Relaxed structures: YMn2GeSi

In YMn2GeSi, every Mn atom was replaced by Cr, Fe or Cu. Each began in the structure of YMn2GeSi, and the atoms and the lattice relaxed within its symmetry.

YMn2GeSi (I4mm), spin-polarized, relaxed in rMS-RPBEl (VASP):
{"group": "I4mm", "cell": {"a": 3.903, "c": 10.646}, "sites": [["Ge", "2a", 0, 0, 0.6187], ["Mn", "4b", 0, 0.5, 0.2559], ["Si", "2a", 0, 0, 0.3814], ["Y", "2a", 0, 0, 0.9999]]}

YMn2GeSi (I4mm), spin-polarized, relaxed in HSE12s (our DFT code) (doubtful):
{"group": "I4mm", "cell": {"a": 4.122, "c": 11.142}, "sites": [["Ge", "2a", 0, 0, 0.6084], ["Mn", "4b", 0, 0.5, 0.2545], ["Si", "2a", 0, 0, 0.3933], ["Y", "2a", 0, 0, 0.001]]}

YMn2GeSi (I4mm), spin-polarized, relaxed in AM05 (SIESTA):
{"group": "I4mm", "cell": {"a": 3.868, "c": 10.425}, "sites": [["Ge", "2a", 0, 0, 0.6194], ["Mn", "4b", 0, 0.5, 0.2566], ["Si", "2a", 0, 0, 0.3802], ["Y", "2a", 0, 0, 0.999]]}

YCr2GeSi (I4mm), spin-polarized, not the ground state, unstable to distortion according to a learned potential, relaxed in PBEsol (our DFT code):
{"group": "I4mm", "cell": {"a": 3.817, "c": 10.808}, "sites": [["Cr", "4b", 0, 0.5, 0.2558], ["Ge", "2a", 0, 0, 0.6157], ["Si", "2a", 0, 0, 0.3848], ["Y", "2a", 0, 0, 0.9996]]}

YCr2GeSi (I4mm), spin-polarized, not the ground state, unstable to distortion according to a learned potential, relaxed in rMS-RPBEl (VASP) (doubtful):
{"group": "I4mm", "cell": {"a": 3.928, "c": 10.754}, "sites": [["Cr", "4b", 0, 0.5, 0.2553], ["Ge", "2a", 0, 0, 0.618], ["Si", "2a", 0, 0, 0.3824], ["Y", "2a", 0, 0, 0.0009]]}

YCr2GeSi (I4mm), spin-polarized, not the ground state, unstable to distortion according to a learned potential, relaxed in r2SCAN (VASP) (doubtful):
{"group": "I4mm", "cell": {"a": 4.062, "c": 10.801}, "sites": [["Cr", "4b", 0, 0.5, 0.2549], ["Ge", "2a", 0, 0, 0.6155], ["Si", "2a", 0, 0, 0.385], ["Y", "2a", 0, 0, 0.0015]]}

YCr2GeSi (I4mm), spin-polarized, not the ground state, unstable to distortion according to a learned potential, relaxed in HSE06 (our DFT code) (doubtful):
{"group": "I4mm", "cell": {"a": 4.077, "c": 10.91}, "sites": [["Cr", "4b", 0, 0.5, 0.2548], ["Ge", "2a", 0, 0, 0.613], ["Si", "2a", 0, 0, 0.3878], ["Y", "2a", 0, 0, 0.0015]]}

YCr2GeSi (I4mm), spin-polarized, not the ground state, unstable to distortion according to a learned potential, relaxed in HSE12s (our DFT code) (doubtful):
{"group": "I4mm", "cell": {"a": 4.095, "c": 10.992}, "sites": [["Cr", "4b", 0, 0.5, 0.2547], ["Ge", "2a", 0, 0, 0.6104], ["Si", "2a", 0, 0, 0.3906], ["Y", "2a", 0, 0, 0.0014]]}

YFe2GeSi (I4mm), spin-polarized, relaxed in rMS-RPBEl (VASP) (doubtful):
{"group": "I4mm", "cell": {"a": 3.93, "c": 10.001}, "sites": [["Fe", "4b", 0, 0.5, 0.2564], ["Ge", "2a", 0, 0, 0.6275], ["Si", "2a", 0, 0, 0.3701], ["Y", "2a", 0, 0, 0.0014]]}

YFe2GeSi (I4mm), spin-polarized, relaxed in HSE06 (our DFT code) (doubtful):
{"group": "I4mm", "cell": {"a": 3.91, "c": 10.259}, "sites": [["Fe", "4b", 0, 0.5, 0.2576], ["Ge", "2a", 0, 0, 0.6235], ["Si", "2a", 0, 0, 0.3741], ["Y", "2a", 0, 0, 0.999]]}

YCu2GeSi (I4mm), relaxed in PBEsol (our DFT code):
{"group": "I4mm", "cell": {"a": 3.966, "c": 10.023}, "sites": [["Cu", "4b", 0, 0.5, 0.2563], ["Ge", "2a", 0, 0, 0.6185], ["Si", "2a", 0, 0, 0.3805], ["Y", "2a", 0, 0, 0.0002]]}

YCu2GeSi (I4mm), relaxed in rMS-RPBEl (VASP):
{"group": "I4mm", "cell": {"a": 4.013, "c": 10.05}, "sites": [["Cu", "4b", 0, 0.5, 0.256], ["Ge", "2a", 0, 0, 0.6198], ["Si", "2a", 0, 0, 0.3802], ["Y", "2a", 0, 0, 0.9998]]}

YCu2GeSi (I4mm), relaxed in r2SCAN (VASP):
{"group": "I4mm", "cell": {"a": 3.998, "c": 10.084}, "sites": [["Cu", "4b", 0, 0.5, 0.2565], ["Ge", "2a", 0, 0, 0.618], ["Si", "2a", 0, 0, 0.3806], ["Y", "2a", 0, 0, 0.0002]]}

YCu2GeSi (I4mm), relaxed in HSE06 (our DFT code):
{"group": "I4mm", "cell": {"a": 4.0, "c": 10.181}, "sites": [["Cu", "4b", 0, 0.5, 0.2562], ["Ge", "2a", 0, 0, 0.6172], ["Si", "2a", 0, 0, 0.3822], ["Y", "2a", 0, 0, 0]]}

YCu2GeSi (I4mm), relaxed in HSE12s (our DFT code):
{"group": "I4mm", "cell": {"a": 4.002, "c": 10.22}, "sites": [["Cu", "4b", 0, 0.5, 0.2561], ["Ge", "2a", 0, 0, 0.6167], ["Si", "2a", 0, 0, 0.3831], ["Y", "2a", 0, 0, 0.9998]]}

YCu2GeSi (I4mm), relaxed in AM05 (SIESTA):
{"group": "I4mm", "cell": {"a": 3.966, "c": 10.012}, "sites": [["Cu", "4b", 0, 0.5, 0.2567], ["Ge", "2a", 0, 0, 0.618], ["Si", "2a", 0, 0, 0.3807], ["Y", "2a", 0, 0, 0.9997]]}
